Relaxed structures: VRu

The amount of Fe in VRu was varied, by putting it in place of one V atom in cells of 32, 16 and 8 atoms. In each cell the atoms and the lattice relaxed.

VRu (Pm-3m), relaxed in revTPSS (VASP):
{"group": "Pm-3m", "cell": {"a": 2.976}, "sites": [["Ru", "1b", 0.5, 0.5, 0.5], ["V", "1a", 0, 0, 0]]}

Fe substituting for V in VRu (Pm-3m), 6.25% Fe, spin-polarized, relaxed in r2SCAN (our DFT code):
{"group": "Fm-3m", "cell": {"a": 11.968}, "sites": [["Fe", "4a", 0, 0, 0], ["Ru", "32f", 0.1225, 0.1225, 0.3775], ["Ru", "32f", 0.1271, 0.1271, 0.1271], ["V", "4b", 0, 0, 0.5], ["V", "8c", 0.25, 0.25, 0.25], ["V", "24d", 0, 0.25, 0.25], ["V", "24e", 0, 0, 0.2424]]}

Fe substituting for V in VRu (Pm-3m), 6.25% Fe, spin-polarized, relaxed in PBEsol (our DFT code):
{"group": "Fm-3m", "cell": {"a": 11.874}, "sites": [["Fe", "4a", 0, 0, 0], ["Ru", "32f", 0.1221, 0.1221, 0.3779], ["Ru", "32f", 0.1273, 0.1273, 0.1273], ["V", "4b", 0, 0, 0.5], ["V", "8c", 0.25, 0.25, 0.25], ["V", "24d", 0, 0.25, 0.25], ["V", "24e", 0, 0, 0.2417]]}

Fe substituting for V in VRu (Pm-3m), 12.5% Fe, spin-polarized, relaxed in r2SCAN (our DFT code):
{"group": "Pm-3m", "cell": {"a": 5.984}, "sites": [["Fe", "1a", 0, 0, 0], ["Ru", "8g", 0.2484, 0.2484, 0.2484], ["V", "1b", 0.5, 0.5, 0.5], ["V", "3c", 0, 0.5, 0.5], ["V", "3d", 0, 0, 0.5]]}

Fe substituting for V in VRu (Pm-3m), 12.5% Fe, spin-polarized, relaxed in PBEsol (our DFT code):
{"group": "Pm-3m", "cell": {"a": 5.932}, "sites": [["Fe", "1a", 0, 0, 0], ["Ru", "8g", 0.2506, 0.2506, 0.2506], ["V", "1b", 0.5, 0.5, 0.5], ["V", "3c", 0, 0.5, 0.5], ["V", "3d", 0, 0, 0.5]]}

Fe substituting for V in VRu (Pm-3m), 25% Fe, spin-polarized, relaxed in r2SCAN (our DFT code):
{"group": "Im-3m", "cell": {"a": 5.974}, "sites": [["Fe", "2a", 0, 0, 0], ["Ru", "8c", 0.25, 0.25, 0.25], ["V", "6b", 0, 0, 0.5]]}

Fe substituting for V in VRu (Pm-3m), 25% Fe, spin-polarized, relaxed in PBEsol (our DFT code):
{"group": "Im-3m", "cell": {"a": 5.916}, "sites": [["Fe", "2a", 0, 0, 0], ["Ru", "8c", 0.25, 0.25, 0.25], ["V", "6b", 0, 0, 0.5]]}

Fe substituting for V in VRu (Pm-3m), 25% Fe, spin-polarized, relaxed in LDA (GPAW):
{"group": "Im-3m", "cell": {"a": 5.862}, "sites": [["Fe", "2a", 0, 0, 0], ["Ru", "8c", 0.25, 0.25, 0.25], ["V", "6b", 0, 0, 0.5]]}

Fe substituting for V in VRu (Pm-3m), 25% Fe, spin-polarized, relaxed in revTPSS (VASP):
{"group": "Im-3m", "cell": {"a": 5.937}, "sites": [["Fe", "2a", 0, 0, 0], ["Ru", "8c", 0.25, 0.25, 0.25], ["V", "6b", 0, 0, 0.5]]}

Fe substituting for V in VRu (Pm-3m), 25% Fe, spin-polarized, relaxed in HSE06 (our DFT code):
{"group": "Im-3m", "cell": {"a": 5.98}, "sites": [["Fe", "2a", 0, 0, 0], ["Ru", "8c", 0.25, 0.25, 0.25], ["V", "6b", 0, 0, 0.5]]}
